Relaxed structures: Mg4SSe2Te

One point defect at a time was put into Mg4SSe2Te: S vacancy; S-on-Te antisite; Li interstitial. The perfect cell has 32 atoms. Its lattice was held, and the atoms relaxed.

A neutral S vacancy in Mg4SSe2Te (Cm), 32-atom cell, relaxed in r2SCAN (VASP):
31
Lattice="5.7202 -2.1224 7.2011 7.0189 6.3671 -0.023 -1.2988 8.4894 7.2241" pbc="T T T"
Mg 3.253 2.107 1.998
Se 5.789 6.36 2.293
Mg 6.505 4.248 3.609
Mg 6.498 8.496 3.591
S 8.945 4.267 4.042
S 1.92 2.123 4.063
S 1.915 6.345 4.055
Mg 2.52 8.537 5.103
Mg 9.57 6.382 5.219
Mg 2.53 4.235 5.252
Se 5.081 0.001 5.741
Se 5.025 8.507 5.74
Se 5.049 4.25 5.772
Mg 12.529 4.233 7.117
Mg 5.486 2.116 7.183
Mg 5.529 6.382 7.164
Mg 5.539 10.613 7.17
Te 8.249 2.089 7.568
Te 1.244 8.501 7.574
Te 8.259 6.427 7.683
Te 8.264 10.575 7.706
Mg 8.944 4.225 9.172
Mg 1.962 6.402 9.221
Se 4.425 2.12 9.546
Mg 8.803 8.491 9.495
Se 4.534 6.403 9.556
Se 4.526 10.586 9.556
Mg 5.197 4.232 10.817
Mg 5.38 8.494 10.873
Mg 8.225 10.555 12.313
Se 10.733 10.588 12.939

A neutral S vacancy in Mg4SSe2Te (Cm), 32-atom cell, relaxed in PBEsol (VASP):
31
Lattice="5.7086 -2.1204 7.187 7.0077 6.3613 -0.0253 -1.2991 8.4817 7.2123" pbc="T T T"
Mg 3.25 2.1 1.997
Se 5.776 6.353 2.288
Mg 6.499 4.242 3.598
Mg 6.49 8.488 3.581
S 8.932 4.261 4.038
S 1.917 2.122 4.061
S 1.909 6.342 4.053
Mg 2.504 8.544 5.076
Mg 2.523 4.233 5.245
Mg 9.558 6.376 5.207
Se 5.083 0 5.719
Se 5.008 8.504 5.722
Se 5.043 4.247 5.76
Mg 12.496 4.227 7.096
Mg 5.512 6.382 7.149
Mg 5.465 2.111 7.17
Mg 5.524 10.604 7.159
Te 8.229 2.08 7.546
Te 1.235 8.494 7.55
Te 8.243 6.432 7.67
Te 8.25 10.561 7.699
Mg 8.919 4.22 9.151
Mg 1.961 6.402 9.208
Se 4.402 2.119 9.531
Se 4.533 6.408 9.546
Mg 8.775 8.483 9.494
Se 4.523 10.566 9.547
Mg 5.186 4.23 10.794
Mg 5.416 8.487 10.864
Mg 8.195 10.529 12.274
Se 10.702 10.573 12.906

A neutral S-on-Te antisite in Mg4SSe2Te (Cm), 32-atom cell, relaxed in r2SCAN (VASP):
32
Lattice="5.7202 -2.1224 7.2011 7.0189 6.3671 -0.023 -1.2988 8.4894 7.2241" pbc="T T T"
Mg 3.154 1.938 1.859
Se 5.849 6.361 2.286
Mg 6.483 4.217 3.59
Mg 6.482 8.474 3.639
S 1.927 2.064 4.014
S 8.943 4.268 3.968
S 1.904 6.404 4.114
Mg 2.523 4.213 5.17
Mg 9.59 6.338 5.205
Mg 2.415 8.494 5.433
Se 5.1 -0.037 5.802
Se 5.038 4.233 5.753
Se 4.978 8.488 5.787
Mg 5.533 2.118 7.172
Mg 5.519 6.362 7.164
Mg -1.234 8.494 7.239
Mg 5.526 10.615 7.16
Te 8.272 2.1 7.64
Te 8.256 6.37 7.641
Te 8.261 10.634 7.623
S 1.237 8.49 7.66
Mg 1.861 6.545 9.069
Mg 8.982 4.248 9.243
Mg 8.941 8.496 9.259
Se 4.428 6.404 9.506
Se 4.426 10.578 9.503
Se 4.494 2.124 9.553
Mg 5.186 4.276 10.817
Mg 5.204 8.499 10.832
S 7.632 8.487 11.349
Mg 8.296 10.667 12.412
Se 10.821 10.661 12.996

A neutral S-on-Te antisite in Mg4SSe2Te (Cm), 32-atom cell, relaxed in PBEsol (VASP):
32
Lattice="5.7086 -2.1204 7.187 7.0077 6.3613 -0.0253 -1.2991 8.4817 7.2123" pbc="T T T"
Mg 3.142 1.936 1.852
Se 5.839 6.356 2.279
Mg 6.475 4.213 3.581
Mg 6.475 8.464 3.634
S 1.924 2.06 4.008
S 8.928 4.264 3.957
S 1.9 6.401 4.112
Mg 2.516 4.208 5.154
Mg 9.573 6.33 5.19
Mg 2.406 8.487 5.424
Se 5.028 4.231 5.739
Se 5.092 -0.039 5.787
Se 4.969 8.48 5.773
Mg 5.515 10.606 7.147
Mg 5.516 2.116 7.157
Mg 5.504 6.356 7.153
Mg -1.235 8.486 7.227
Te 8.254 2.102 7.622
Te 8.239 6.365 7.623
S 1.231 8.482 7.643
Te 8.249 10.62 7.605
Mg 1.852 6.539 9.051
Mg 8.962 4.245 9.228
Mg 8.923 8.486 9.247
Se 4.487 2.119 9.538
Se 4.415 6.399 9.493
Se 4.411 10.571 9.487
Mg 5.178 4.272 10.796
Mg 5.199 8.494 10.81
S 7.619 8.48 11.337
Mg 8.28 10.661 12.386
Se 10.803 10.652 12.969

A neutral Li interstitial in Mg4SSe2Te (Cm), 32-atom cell, relaxed in r2SCAN (VASP):
33
Lattice="5.7202 -2.1224 7.2011 7.0189 6.3671 -0.023 -1.2988 8.4894 7.2241" pbc="T T T"
Li 5.188 4.192 0.908
Mg 3.215 2.022 2.048
Se 5.804 6.256 2.25
Mg 6.518 8.407 3.599
Mg 6.568 4.195 3.708
S 1.913 2.052 4.086
S 8.982 4.196 4.063
S 1.904 6.312 4.1
Mg 2.555 4.183 5.189
Mg 9.578 6.316 5.197
Mg 2.551 8.443 5.185
Se 5.076 0.012 5.732
Se 5.06 8.372 5.728
Se 5.059 4.192 5.781
Mg 5.642 -2.056 7.106
Mg 5.659 10.428 7.104
Mg 5.49 2.093 7.187
Mg 5.534 6.297 7.192
Te 8.256 2.069 7.643
Te 8.268 6.324 7.622
Te 1.302 8.424 7.645
Te 8.333 10.551 7.631
Mg 8.912 4.246 9.249
Mg 1.973 6.307 9.248
Mg 8.992 8.424 9.223
Se 4.522 10.62 9.474
Se 4.523 2.061 9.568
Se 4.52 6.316 9.567
Mg 5.229 8.457 10.811
Mg 5.204 4.192 10.867
S 7.646 8.442 11.265
Mg 8.25 10.551 12.373
Se 10.764 10.553 13.062

A neutral Li interstitial in Mg4SSe2Te (Cm), 32-atom cell, relaxed in PBEsol (VASP):
33
Lattice="5.7086 -2.1204 7.187 7.0077 6.3613 -0.0253 -1.2991 8.4817 7.2123" pbc="T T T"
Li 5.176 4.186 0.902
Mg 3.21 2.022 2.045
Se 5.794 6.25 2.243
Mg 6.513 8.394 3.587
Mg 6.561 4.191 3.697
S 1.909 2.048 4.084
S 8.969 4.192 4.06
S 1.898 6.307 4.099
Mg 2.549 4.179 5.17
Mg 9.561 6.309 5.184
Mg 2.544 8.438 5.169
Se 5.069 0.017 5.715
Se 5.05 8.359 5.71
Se 5.049 4.189 5.765
Mg 5.631 -2.051 7.091
Mg 5.649 10.415 7.088
Mg 5.462 2.093 7.176
Mg 5.512 6.29 7.181
Te 8.23 2.067 7.625
Te 8.246 6.319 7.603
Te 1.303 8.415 7.629
Te 8.326 10.541 7.612
Mg 8.892 4.242 9.231
Mg 1.965 6.3 9.237
Mg 8.972 8.415 9.208
Se 4.515 10.611 9.456
Se 4.513 2.058 9.559
Se 4.51 6.311 9.555
Mg 5.223 8.454 10.788
Mg 5.194 4.189 10.851
S 7.631 8.437 11.249
Mg 8.236 10.542 12.353
Se 10.748 10.543 13.037
